Relaxed structures from a DFT study of As on O's site in HfO2 (Pca21)

They can include metastable forms and reference structures, such as a clean host or a free molecule. Learned potentials proposed many of the starting structures, and made any amorphous part.

A periodic cell (AsHf32O63, charge -1), relaxed in r2SCAN:
96
Lattice="10.4923 0 0 5.2462 -10.0601 0 5.2462 0 -10.1175" pbc="T T T"
Hf 13.262 -6.242 -10.097
Hf 18.496 -6.192 -10.107
O 19.699 -9.966 -8.997
O 14.586 -9.917 -8.879
O 17.075 -5.178 -8.875
O 9.188 -4.696 -8.893
O 6.714 -0.265 -8.931
O 11.917 -0.19 -8.87
O 11.871 -5.203 -8.843
O 14.496 -4.859 -8.849
O 16.432 -7.913 -8.298
O 13.832 -7.241 -8.304
O 11.197 -2.883 -8.306
O 5.924 -2.827 -8.303
O 13.825 -2.19 -8.327
O 8.579 -2.133 -8.253
O 8.373 -6.984 -8.245
As 10.86 -8.126 -7.899
Hf 13.129 -9.002 -7.576
Hf 18.255 -8.838 -7.618
Hf 15.574 -6.204 -7.59
Hf 7.622 -3.797 -7.599
Hf 12.977 -3.842 -7.585
Hf 10.385 -1.189 -7.585
Hf 5.105 -1.075 -7.619
Hf 10.227 -5.848 -7.514
O 11.756 -0.17 -6.36
O 9.069 -9.92 -6.338
O 14.44 -9.908 -6.304
O 6.441 -5.212 -6.332
O 11.709 -5.166 -6.283
O 14.323 -4.855 -6.326
O 9.024 -4.729 -6.268
O 6.596 -0.343 -6.317
O 7.217 -7.896 -5.765
O 15.08 -7.196 -5.772
O 12.42 -2.842 -5.782
O 4.556 -2.176 -5.794
O 7.175 -2.899 -5.73
O 9.831 -2.162 -5.741
O 12.577 -7.999 -5.582
O 9.817 -7.014 -5.503
Hf 10.715 -8.83 -5.167
Hf 15.949 -8.897 -5.076
Hf 5.413 -3.845 -5.056
Hf 8.055 -1.192 -5.059
Hf 13.309 -1.172 -5.078
Hf 8.029 -6.19 -5.02
Hf 13.304 -6.218 -5.034
Hf 10.679 -3.832 -4.995
O 14.528 -9.868 -3.823
O 9.291 -9.837 -3.837
O 6.645 -5.218 -3.777
O 11.921 -5.217 -3.776
O 14.535 -4.844 -3.794
O 6.644 -0.195 -3.813
O 11.908 -0.193 -3.839
O 9.276 -4.806 -3.748
O 5.945 -7.915 -3.239
O 11.183 -7.899 -3.22
O 8.518 -7.159 -3.161
O 13.828 -7.181 -3.213
O 5.949 -2.86 -3.234
O 11.221 -2.859 -3.229
O 3.336 -2.165 -3.245
O 8.569 -2.183 -3.239
Hf 7.721 -8.906 -2.557
Hf 12.925 -8.88 -2.582
Hf 10.31 -1.175 -2.567
Hf 5.083 -1.142 -2.574
Hf 5.073 -6.216 -2.522
Hf 10.304 -6.22 -2.53
Hf 7.694 -3.873 -2.517
Hf 12.961 -3.864 -2.512
O 9.096 -9.869 -1.287
O 14.313 -9.896 -1.346
O 6.451 -5.251 -1.255
O 11.681 -5.216 -1.271
O 3.843 -4.852 -1.273
O 1.25 -0.258 -1.343
O 6.464 -0.198 -1.288
O 9.058 -4.859 -1.239
O 9.787 -2.174 -0.756
O 7.145 -7.925 -0.73
O 12.413 -7.897 -0.716
O 4.511 -7.217 -0.725
O 9.781 -7.205 -0.696
O 1.931 -2.894 -0.692
O 7.164 -2.898 -0.715
O 4.565 -2.176 -0.741
Hf 5.385 -8.954 -0.16
Hf 10.688 -8.893 -0.008
Hf 5.421 -3.856 -0.03
Hf 10.628 -3.859 0.001
Hf 2.819 -1.199 -0.024
Hf 8.024 -1.183 -0.031

A periodic cell (AsHf32O63, charge +1), relaxed in r2SCAN:
96
Lattice="10.4923 0 0 5.2462 -10.0601 0 5.2462 0 -10.1175" pbc="T T T"
Hf 18.531 -6.202 -10.114
Hf 15.883 -3.899 -10.103
O 14.592 -9.92 -8.861
O 19.796 -9.816 -8.916
O 11.878 -5.109 -8.858
O 9.169 -4.641 -8.877
O 6.65 -0.316 -8.939
O 11.941 -0.165 -8.864
O 17.139 -5.223 -8.829
O 14.499 -4.999 -8.824
O 13.243 -7.405 -8.364
O 16.375 -7.871 -8.302
O 8.616 -7.107 -8.255
O 5.88 -2.893 -8.28
O 11.183 -2.87 -8.289
O 13.819 -2.165 -8.332
As 11.264 -7.775 -8.202
O 8.535 -2.062 -8.191
Hf 18.201 -8.841 -7.609
Hf 7.611 -3.756 -7.578
Hf 12.974 -3.837 -7.559
Hf 10.41 -1.204 -7.554
Hf 5.066 -1.138 -7.634
Hf 13.082 -9.281 -7.532
Hf 15.648 -6.148 -7.51
Hf 10.165 -5.737 -7.484
O 9.136 -9.819 -6.385
O 11.778 -0.159 -6.355
O 14.451 -9.944 -6.253
O 6.437 -5.182 -6.302
O 11.697 -5.142 -6.279
O 14.319 -4.851 -6.311
O 6.531 -0.316 -6.329
O 8.982 -4.701 -6.219
O 7.173 -7.857 -5.801
O 15.037 -7.216 -5.822
O 12.423 -2.818 -5.775
O 4.539 -2.158 -5.814
O 9.8 -7.075 -5.669
O 7.144 -2.862 -5.721
O 9.839 -2.17 -5.715
O 12.541 -8.016 -5.603
Hf 15.939 -8.895 -5.06
Hf 10.716 -8.814 -5.124
Hf 13.332 -1.143 -5.086
Hf 8.044 -6.206 -4.998
Hf 13.288 -6.239 -5.033
Hf 5.396 -3.82 -5.019
Hf 8.063 -1.223 -4.997
Hf 10.698 -3.814 -4.949
O 9.308 -9.852 -3.849
O 14.537 -9.876 -3.789
O 6.658 -5.212 -3.778
O 11.935 -5.225 -3.758
O 14.538 -4.854 -3.784
O 6.659 -0.199 -3.801
O 11.914 -0.201 -3.849
O 9.305 -4.84 -3.736
O 5.961 -7.907 -3.283
O 3.347 -2.172 -3.261
O 11.18 -7.897 -3.223
O 8.563 -7.184 -3.21
O 13.834 -7.202 -3.248
O 5.957 -2.856 -3.222
O 11.238 -2.876 -3.191
O 8.595 -2.209 -3.236
Hf 7.736 -8.916 -2.587
Hf 12.933 -8.883 -2.567
Hf 10.323 -1.201 -2.557
Hf 5.09 -1.141 -2.559
Hf 5.074 -6.229 -2.539
Hf 10.321 -6.217 -2.494
Hf 7.704 -3.881 -2.516
Hf 12.984 -3.867 -2.501
O 1.271 -0.277 -1.362
O 9.097 -9.867 -1.289
O 14.307 -9.926 -1.328
O 6.457 -5.243 -1.261
O 3.859 -4.867 -1.257
O 6.464 -0.191 -1.277
O 11.703 -5.236 -1.241
O 9.067 -4.839 -1.229
O 7.119 -7.918 -0.847
O 4.484 -7.256 -0.801
O 12.398 -7.885 -0.707
O 9.733 -7.21 -0.665
O 1.936 -2.915 -0.66
O 7.164 -2.857 -0.723
O 4.55 -2.17 -0.732
O 9.807 -2.179 -0.711
Hf 5.401 -8.98 -0.245
Hf 10.672 -8.89 -0.019
Hf 7.95 -6.229 -0.042
Hf 5.433 -3.835 -0.034
Hf 2.821 -1.213 -0.043
Hf 8.038 -1.175 -0.02

A periodic cell (AsHf32O63, charge +3), relaxed in r2SCAN:
96
Lattice="10.4923 0 0 5.2462 -10.0601 0 5.2462 0 -10.1175" pbc="T T T"
Hf 15.872 -3.898 -10.112
O 6.588 -0.289 -8.99
O 14.682 -9.99 -8.93
O 11.824 -5.212 -8.897
O 9.113 -4.582 -8.898
O 11.98 -0.159 -8.859
O 19.808 -9.794 -8.847
O 17.106 -5.229 -8.84
O 14.468 -4.965 -8.841
O 16.407 -7.868 -8.321
O 8.66 -7.11 -8.304
O 5.86 -2.88 -8.295
O 11.162 -2.897 -8.339
O 13.792 -2.172 -8.324
O 13.52 -7.373 -8.241
O 8.457 -1.95 -8.137
Hf 13.16 -9.523 -7.671
Hf 18.205 -8.832 -7.591
As 11.787 -7.527 -7.613
Hf 12.923 -3.857 -7.583
Hf 7.569 -3.739 -7.583
Hf 5.017 -1.171 -7.594
Hf 15.596 -6.187 -7.525
Hf 10.055 -5.755 -7.528
Hf 10.463 -1.234 -7.531
O 9.1 -9.843 -6.335
O 6.405 -5.18 -6.327
O 11.645 -5.106 -6.296
O 14.286 -4.835 -6.317
O 6.505 -0.276 -6.349
O 11.763 -0.145 -6.339
O 14.452 -9.938 -6.245
O 8.957 -4.717 -6.24
O 12.382 -7.851 -5.912
O 7.149 -7.846 -5.796
O 9.789 -7.174 -5.805
O 15.014 -7.201 -5.766
O 12.391 -2.795 -5.827
O 4.524 -2.16 -5.788
O 7.128 -2.854 -5.725
O 9.821 -2.181 -5.738
Hf 13.288 -1.165 -5.064
Hf 10.61 -8.91 -5.048
Hf 15.932 -8.879 -5.037
Hf 8.03 -6.216 -5.006
Hf 13.326 -6.145 -5.002
Hf 5.397 -3.827 -5.03
Hf 10.679 -3.813 -4.965
Hf 8.07 -1.231 -5
O 9.281 -9.866 -3.802
O 14.525 -9.874 -3.774
O 6.653 -5.229 -3.799
O 11.936 -5.209 -3.766
O 9.306 -4.868 -3.766
O 14.533 -4.852 -3.782
O 6.651 -0.18 -3.827
O 11.913 -0.182 -3.821
O 11.221 -7.877 -3.316
O 13.835 -7.225 -3.281
O 3.336 -2.177 -3.251
O 5.964 -7.91 -3.217
O 8.579 -7.213 -3.231
O 5.96 -2.867 -3.229
O 11.238 -2.861 -3.213
O 8.595 -2.207 -3.246
Hf 12.944 -8.896 -2.557
Hf 10.324 -1.199 -2.553
Hf 7.712 -8.905 -2.527
Hf 5.076 -6.24 -2.518
Hf 10.342 -6.219 -2.518
Hf 7.701 -3.882 -2.541
Hf 12.97 -3.859 -2.499
Hf 5.083 -1.177 -2.543
O 9.094 -9.879 -1.284
O 14.339 -9.89 -1.287
O 6.492 -5.257 -1.295
O 11.7 -5.234 -1.256
O 3.858 -4.886 -1.27
O 9.087 -4.837 -1.263
O 1.24 -0.242 -1.341
O 6.481 -0.205 -1.289
O 12.413 -7.873 -0.755
O 4.541 -7.232 -0.692
O 9.747 -7.221 -0.702
O 1.92 -2.918 -0.672
O 7.159 -2.871 -0.731
O 4.531 -2.201 -0.75
O 9.8 -2.171 -0.714
O 7.112 -7.934 -0.648
Hf 5.366 -9.012 -0.149
Hf 8.012 -6.196 -0.076
Hf 5.433 -3.868 -0.064
Hf 2.815 -1.239 -0.092
Hf 10.716 -8.886 -0.034
Hf 13.262 -6.19 -0.005
Hf 8.039 -1.2 -0.013

A periodic cell (AsHf32O63, atomic moments summing to 0.7 μB), relaxed in r2SCAN:
96
Lattice="10.4923 0 0 5.2462 -10.0601 0 5.2462 0 -10.1175" pbc="T T T"
Hf 13.261 -6.243 -10.096
Hf 18.507 -6.204 -10.109
O 14.586 -9.925 -8.871
O 19.75 -9.878 -8.945
O 17.089 -5.217 -8.861
O 9.172 -4.686 -8.893
O 6.697 -0.268 -8.931
O 11.919 -0.196 -8.872
O 11.87 -5.193 -8.835
O 14.494 -4.866 -8.84
O 16.416 -7.908 -8.3
O 13.77 -7.266 -8.292
O 5.909 -2.85 -8.306
O 11.187 -2.896 -8.295
O 13.821 -2.158 -8.32
O 8.47 -7.066 -8.237
O 8.564 -2.125 -8.238
As 10.905 -8.02 -7.988
Hf 13.123 -9.073 -7.573
Hf 18.182 -8.856 -7.606
Hf 15.554 -6.209 -7.577
Hf 7.601 -3.8 -7.595
Hf 12.978 -3.832 -7.573
Hf 10.382 -1.208 -7.574
Hf 5.101 -1.113 -7.619
Hf 10.21 -5.764 -7.495
O 9.105 -9.863 -6.363
O 11.752 -0.17 -6.356
O 14.433 -9.912 -6.297
O 6.422 -5.212 -6.328
O 11.702 -5.139 -6.275
O 14.311 -4.854 -6.317
O 6.582 -0.319 -6.331
O 8.998 -4.708 -6.249
O 7.193 -7.892 -5.764
O 15.07 -7.197 -5.763
O 12.42 -2.822 -5.777
O 4.553 -2.166 -5.807
O 7.154 -2.881 -5.739
O 9.829 -2.156 -5.731
O 12.551 -7.981 -5.647
O 9.803 -7.028 -5.564
Hf 10.714 -8.817 -5.161
Hf 15.94 -8.894 -5.055
Hf 13.324 -1.153 -5.082
Hf 8.024 -6.196 -5.018
Hf 13.298 -6.22 -5.031
Hf 5.409 -3.845 -5.048
Hf 10.683 -3.813 -4.966
Hf 8.049 -1.201 -5.043
O 14.524 -9.873 -3.813
O 9.299 -9.838 -3.843
O 6.647 -5.217 -3.777
O 11.928 -5.213 -3.772
O 14.536 -4.845 -3.788
O 6.648 -0.19 -3.816
O 11.912 -0.197 -3.843
O 9.283 -4.818 -3.745
O 3.342 -2.166 -3.258
O 5.949 -7.923 -3.228
O 11.193 -7.89 -3.243
O 8.533 -7.169 -3.18
O 13.83 -7.194 -3.233
O 5.956 -2.859 -3.234
O 11.227 -2.865 -3.207
O 8.578 -2.195 -3.242
Hf 7.735 -8.912 -2.569
Hf 12.926 -8.885 -2.573
Hf 10.312 -1.187 -2.567
Hf 5.087 -1.146 -2.572
Hf 5.075 -6.219 -2.527
Hf 10.311 -6.218 -2.524
Hf 7.698 -3.879 -2.515
Hf 12.975 -3.864 -2.51
O 1.267 -0.273 -1.354
O 9.102 -9.871 -1.285
O 14.317 -9.91 -1.336
O 6.458 -5.247 -1.252
O 11.698 -5.231 -1.265
O 3.849 -4.866 -1.267
O 6.467 -0.198 -1.286
O 9.065 -4.857 -1.234
O 4.503 -7.233 -0.755
O 7.149 -7.927 -0.743
O 12.408 -7.9 -0.716
O 9.776 -7.208 -0.696
O 1.938 -2.908 -0.68
O 7.168 -2.877 -0.71
O 4.56 -2.181 -0.743
O 9.797 -2.176 -0.735
Hf 5.404 -8.966 -0.221
Hf 10.679 -8.897 -0.017
Hf 5.428 -3.854 -0.036
Hf 10.638 -3.882 -0.004
Hf 2.821 -1.212 -0.029
Hf 8.041 -1.18 -0.021

A periodic cell (AsHf32O63, charge +2, atomic moments summing to 0.8 μB), relaxed in r2SCAN:
96
Lattice="10.4923 0 0 5.2462 -10.0601 0 5.2462 0 -10.1175" pbc="T T T"
O 19.774 -9.827 -8.902
O 9.195 -4.771 -8.878
O 11.903 -0.237 -8.857
O 6.678 -0.055 -8.895
O 14.585 -9.893 -8.836
O 17.147 -5.255 -8.845
O 11.889 -5.225 -8.82
O 14.523 -4.856 -8.845
O 16.482 -7.874 -8.312
O 13.744 -7.252 -8.312
O 11.169 -2.935 -8.27
O 5.933 -2.833 -8.329
O 8.547 -2.121 -8.257
O 13.822 -2.137 -8.326
O 8.761 -7.279 -8.172
As 10.454 -8.181 -8.061
Hf 15.554 -6.199 -7.573
Hf 7.622 -3.81 -7.599
Hf 12.999 -3.82 -7.571
Hf 5.085 -1.168 -7.566
Hf 10.345 -1.23 -7.57
Hf 13.12 -9.004 -7.514
Hf 18.069 -8.963 -7.53
Hf 10.303 -5.743 -7.455
O 9.044 -9.91 -6.314
O 14.385 -9.907 -6.298
O 6.445 -5.221 -6.332
O 14.327 -4.855 -6.319
O 9.047 -4.701 -6.283
O 6.538 -0.268 -6.32
O 11.684 -0.172 -6.329
O 11.745 -5.114 -6.25
O 7.169 -7.887 -5.75
O 12.451 -7.902 -5.808
O 15.035 -7.222 -5.793
O 7.152 -2.876 -5.766
O 12.419 -2.81 -5.787
O 4.551 -2.189 -5.81
O 9.827 -7.028 -5.658
O 9.814 -2.147 -5.724
Hf 10.677 -8.841 -5.13
Hf 15.913 -8.884 -5.012
Hf 8.043 -6.195 -5.029
Hf 13.296 -6.204 -5.034
Hf 5.421 -3.858 -5.043
Hf 10.689 -3.788 -4.954
Hf 8.031 -1.208 -5.033
Hf 13.308 -1.181 -5.029
O 14.517 -9.881 -3.809
O 9.312 -9.85 -3.81
O 6.656 -5.231 -3.784
O 11.931 -5.205 -3.763
O 9.287 -4.825 -3.767
O 14.538 -4.843 -3.792
O 6.653 -0.176 -3.811
O 11.916 -0.188 -3.828
O 11.215 -7.873 -3.285
O 13.843 -7.211 -3.274
O 5.945 -7.938 -3.184
O 8.568 -7.187 -3.23
O 5.969 -2.858 -3.241
O 11.241 -2.857 -3.206
O 3.359 -2.169 -3.244
O 8.585 -2.2 -3.243
Hf 7.765 -8.911 -2.57
Hf 12.927 -8.879 -2.564
Hf 10.312 -1.196 -2.57
Hf 5.086 -6.203 -2.538
Hf 10.328 -6.21 -2.536
Hf 7.703 -3.884 -2.522
Hf 12.983 -3.853 -2.507
Hf 5.1 -1.158 -2.545
O 9.108 -9.866 -1.26
O 14.329 -9.911 -1.332
O 6.464 -5.232 -1.251
O 11.726 -5.238 -1.258
O 3.855 -4.853 -1.272
O 9.09 -4.846 -1.25
O 1.291 -0.299 -1.348
O 6.477 -0.189 -1.275
O 7.153 -7.902 -0.756
O 4.495 -7.21 -0.772
O 12.418 -7.891 -0.717
O 9.785 -7.21 -0.714
O 1.948 -2.898 -0.669
O 7.161 -2.869 -0.706
O 4.549 -2.169 -0.712
O 9.796 -2.174 -0.73
Hf 5.425 -8.945 -0.335
Hf 13.266 -6.174 -0.052
Hf 10.676 -8.897 -0.015
Hf 8.038 -6.223 -0.001
Hf 5.425 -3.852 -0.026
Hf 10.659 -3.868 -0.015
Hf 2.816 -1.182 -0.002
Hf 8.038 -1.197 -0.034

A periodic cell (AsHf32O63, charge +5), relaxed in r2SCAN:
96
Lattice="10.4923 0 0 5.2462 -10.0601 0 5.2462 0 -10.1175" pbc="T T T"
Hf 13.291 -1.241 -10.102
O 17.135 -5.217 -8.851
O 14.496 -4.72 -8.877
O 9.866 -9.987 -8.846
O 14.609 -9.878 -8.795
O 11.973 -8.76 -8.782
O 11.8 -5.356 -8.832
O 9.207 -4.803 -8.845
O 12.036 -0.129 -8.842
O 5.999 -2.834 -8.451
O 13.897 -7.037 -8.402
O 8.56 -2.124 -8.35
O 16.409 -7.816 -8.349
O 8.643 -7.283 -8.313
O 11.192 -2.897 -8.343
O 13.797 -2.168 -8.254
As 10.591 -8.862 -7.653
Hf 15.577 -6.072 -7.641
Hf 12.887 -3.911 -7.593
Hf 7.671 -3.812 -7.628
Hf 17.961 -8.782 -7.459
Hf 10.185 -6.024 -7.493
Hf 10.341 -1.256 -7.533
Hf 13.513 -8.631 -7.334
Hf 5.009 -1.585 -7.338
O 6.289 -0.015 -6.687
O 8.991 -9.888 -6.435
O 6.45 -5.168 -6.301
O 11.672 -5.19 -6.309
O 14.316 -4.881 -6.316
O 9.03 -4.803 -6.335
O 11.611 -0.151 -6.272
O 14.327 -10.024 -6.168
O 14.863 -7.428 -6.039
O 6.943 -2.655 -5.977
O 12.311 -7.826 -5.857
O 12.343 -2.826 -5.825
O 9.717 -2.291 -5.813
O 17.524 -7.831 -5.699
O 9.732 -7.102 -5.708
O 4.409 -2.262 -5.612
Hf 8.016 -6.178 -5.019
Hf 13.261 -6.19 -5.036
Hf 5.415 -3.924 -4.983
Hf 10.675 -3.867 -5.002
Hf 13.196 -1.184 -5.028
Hf 15.848 -8.911 -4.921
Hf 10.605 -8.722 -4.854
Hf 8.081 -1.311 -4.94
O 6.659 -0.141 -3.933
O 9.282 -9.902 -3.837
O 6.634 -5.248 -3.758
O 11.911 -5.244 -3.788
O 14.521 -4.874 -3.785
O 9.248 -4.846 -3.79
O 14.538 -9.961 -3.693
O 11.9 -0.201 -3.75
O 13.897 -7.291 -3.373
O 8.662 -7.271 -3.331
O 6.036 -2.835 -3.305
O 5.933 -7.955 -3.152
O 11.265 -7.871 -3.191
O 11.231 -2.885 -3.249
O 3.328 -2.161 -3.206
O 8.632 -2.241 -3.236
Hf 7.788 -8.899 -2.563
Hf 5.108 -1.184 -2.584
Hf 12.997 -8.93 -2.519
Hf 5.083 -6.206 -2.511
Hf 10.329 -6.175 -2.508
Hf 7.703 -3.891 -2.489
Hf 12.978 -3.864 -2.514
Hf 10.37 -1.25 -2.473
O 9.171 -9.862 -1.277
O 6.466 -5.196 -1.265
O 11.737 -5.243 -1.27
O 3.848 -4.863 -1.261
O 9.112 -4.856 -1.285
O 6.517 -0.238 -1.316
O 14.37 -9.886 -1.207
O 1.338 -0.277 -1.196
O 7.187 -7.79 -0.924
O 4.578 -2.203 -0.776
O 12.448 -7.908 -0.744
O 4.533 -7.168 -0.736
O 9.803 -7.212 -0.75
O 1.952 -2.874 -0.732
O 7.17 -2.879 -0.692
O 9.775 -2.201 -0.73
Hf 5.504 -8.846 -0.372
Hf 10.682 -3.87 -0.062
Hf 2.974 -1.259 -0.067
Hf 10.719 -8.889 -0.038
Hf 8.065 -6.192 -0.046
Hf 13.261 -6.216 -0.007
Hf 5.415 -3.913 -0.004

A periodic cell (AsHf32O63, charge +4, atomic moments summing to 0.7 μB), relaxed in r2SCAN:
96
Lattice="10.4923 0 0 5.2462 -10.0601 0 5.2462 0 -10.1175" pbc="T T T"
Hf 8.053 -1.168 -10.099
O 11.919 -9.975 -8.89
O 11.881 -5.225 -8.866
O 17.134 -5.247 -8.854
O 14.511 -4.819 -8.862
O 9.174 -4.727 -8.913
O 11.909 -0.235 -8.862
O 14.592 -9.887 -8.825
O 19.879 -9.612 -8.788
O 5.941 -2.821 -8.353
O 16.428 -7.862 -8.335
O 13.731 -7.216 -8.331
O 11.163 -2.95 -8.285
O 8.521 -2.101 -8.252
O 13.823 -2.072 -8.322
O 8.684 -7.229 -8.143
As 10.183 -8.238 -7.657
Hf 15.532 -6.174 -7.584
Hf 10.322 -5.68 -7.561
Hf 7.619 -3.81 -7.605
Hf 13.001 -3.799 -7.581
Hf 10.327 -1.241 -7.569
Hf 13.137 -8.953 -7.5
Hf 17.933 -8.945 -7.519
Hf 5.09 -1.232 -7.516
O 9.032 -9.865 -6.315
O 14.365 -9.915 -6.273
O 6.443 -5.216 -6.342
O 11.739 -5.112 -6.289
O 14.322 -4.846 -6.323
O 9.068 -4.741 -6.319
O 6.504 -0.236 -6.312
O 11.646 -0.167 -6.312
O 9.886 -7.198 -5.974
O 7.13 -7.87 -5.754
O 12.414 -7.892 -5.821
O 15.01 -7.24 -5.82
O 7.139 -2.869 -5.782
O 12.42 -2.8 -5.807
O 4.546 -2.185 -5.806
O 9.803 -2.173 -5.746
Hf 8.02 -6.188 -5.071
Hf 10.747 -8.948 -4.958
Hf 15.885 -8.879 -4.978
Hf 13.305 -6.214 -5.037
Hf 5.415 -3.876 -5.039
Hf 10.704 -3.794 -4.971
Hf 8.055 -1.23 -5.032
Hf 13.293 -1.183 -5.014
O 9.334 -9.908 -3.777
O 14.535 -9.9 -3.763
O 6.677 -5.26 -3.816
O 11.935 -5.219 -3.783
O 9.299 -4.871 -3.82
O 14.553 -4.872 -3.794
O 6.688 -0.196 -3.786
O 11.938 -0.178 -3.811
O 8.648 -7.254 -3.378
O 11.255 -7.881 -3.268
O 13.867 -7.233 -3.261
O 3.367 -2.198 -3.261
O 8.606 -2.218 -3.251
O 5.964 -7.934 -3.164
O 5.976 -2.886 -3.243
O 11.249 -2.863 -3.222
Hf 7.777 -8.9 -2.566
Hf 7.72 -3.899 -2.554
Hf 12.971 -8.891 -2.515
Hf 5.097 -6.216 -2.519
Hf 10.345 -6.202 -2.544
Hf 12.99 -3.866 -2.516
Hf 5.1 -1.21 -2.508
Hf 10.328 -1.214 -2.546
O 14.361 -9.892 -1.254
O 6.49 -5.223 -1.281
O 11.74 -5.242 -1.272
O 3.866 -4.866 -1.281
O 9.116 -4.843 -1.289
O 1.28 -0.273 -1.333
O 6.482 -0.196 -1.272
O 9.099 -9.873 -1.249
O 7.16 -7.882 -0.754
O 9.776 -7.218 -0.763
O 12.428 -7.896 -0.703
O 4.547 -7.199 -0.664
O 1.944 -2.88 -0.69
O 7.159 -2.859 -0.737
O 4.534 -2.165 -0.701
O 9.79 -2.166 -0.715
Hf 5.475 -8.962 -0.282
Hf 13.254 -6.174 -0.056
Hf 5.426 -3.85 -0.067
Hf 10.659 -8.904 -0.033
Hf 8.06 -6.202 -0.026
Hf 10.674 -3.867 -0.036
Hf 8.016 -1.221 -0.044

A periodic cell (AsHf32O63, charge -1), relaxed in r2SCAN:
96
Lattice="10.4923 0 0 5.2462 -10.0601 0 5.2462 0 -10.1175" pbc="T T T"
Hf 10.685 -8.905 -10.114
Hf 15.896 -8.865 -10.106
Hf 15.881 -3.827 -10.085
Hf 8.047 -1.15 -10.102
Hf 13.281 -1.163 -10.094
O 14.526 -9.873 -8.865
O 19.78 -9.848 -8.861
O 11.873 -5.195 -8.949
O 9.196 -4.77 -8.944
O 14.497 -4.84 -8.851
O 6.665 -0.19 -8.855
O 11.906 -0.162 -8.859
O 17.107 -5.227 -8.835
O 8.402 -7.226 -8.39
O 11.226 -2.815 -8.386
O 11.203 -7.936 -8.331
O 16.388 -7.904 -8.298
O 13.804 -7.208 -8.333
O 5.916 -2.865 -8.286
O 8.57 -2.157 -8.305
O 13.818 -2.136 -8.317
Hf 10.141 -6.292 -7.889
Hf 18.169 -8.902 -7.553
Hf 15.56 -6.185 -7.584
Hf 7.685 -3.859 -7.598
Hf 12.945 -3.865 -7.582
Hf 5.056 -1.173 -7.584
Hf 10.32 -1.174 -7.615
Hf 12.951 -8.865 -7.546
O 8.933 -4.912 -6.4
O 9.047 -9.941 -6.35
O 14.34 -9.884 -6.349
O 6.437 -5.249 -6.315
O 14.421 -4.794 -6.295
O 6.438 -0.209 -6.337
O 11.682 -0.195 -6.337
As 11.592 -5.497 -6.172
O 9.617 -7.408 -5.945
O 17.601 -7.914 -5.772
O 15.058 -7.246 -5.803
O 7.169 -2.854 -5.779
O 12.387 -2.78 -5.773
O 4.559 -2.172 -5.765
O 9.748 -2.138 -5.836
O 12.529 -8.076 -5.619
Hf 10.668 -8.868 -5.082
Hf 15.916 -8.931 -5.066
Hf 8.056 -6.231 -5.106
Hf 5.446 -3.867 -5.066
Hf 13.312 -1.179 -5.056
Hf 8.016 -1.148 -5.087
Hf 13.508 -6.274 -4.883
Hf 10.604 -3.646 -4.872
O 9.299 -9.859 -3.798
O 14.504 -9.869 -3.802
O 6.722 -5.229 -3.8
O 9.311 -4.857 -3.795
O 14.657 -4.888 -3.752
O 6.645 -0.24 -3.778
O 11.908 -0.187 -3.801
O 12.04 -5.176 -3.559
O 11.213 -7.871 -3.276
O 8.625 -7.21 -3.273
O 3.37 -2.175 -3.265
O 8.652 -2.211 -3.327
O 5.968 -7.903 -3.248
O 5.982 -2.858 -3.236
O 13.891 -7.24 -3.074
O 11.251 -2.784 -3.123
Hf 7.731 -8.87 -2.552
Hf 7.717 -3.856 -2.556
Hf 12.906 -8.913 -2.534
Hf 5.155 -6.223 -2.462
Hf 10.373 -6.175 -2.528
Hf 5.09 -1.169 -2.54
Hf 10.311 -1.112 -2.501
Hf 12.998 -3.812 -2.441
O 9.085 -9.854 -1.271
O 14.325 -9.843 -1.266
O 6.49 -5.183 -1.29
O 3.854 -4.86 -1.281
O 9.089 -4.818 -1.27
O 1.232 -0.185 -1.269
O 6.451 -0.175 -1.259
O 11.674 -5.189 -1.177
O 7.157 -7.857 -0.766
O 12.378 -7.876 -0.758
O 7.177 -2.821 -0.762
O 9.791 -7.186 -0.73
O 4.525 -2.166 -0.746
O 9.787 -2.133 -0.715
O 4.582 -7.142 -0.567
O 1.924 -2.858 -0.637
Hf 13.208 -6.177 -0.056
Hf 8.049 -6.19 -0.01
Hf 5.438 -3.826 -0.023
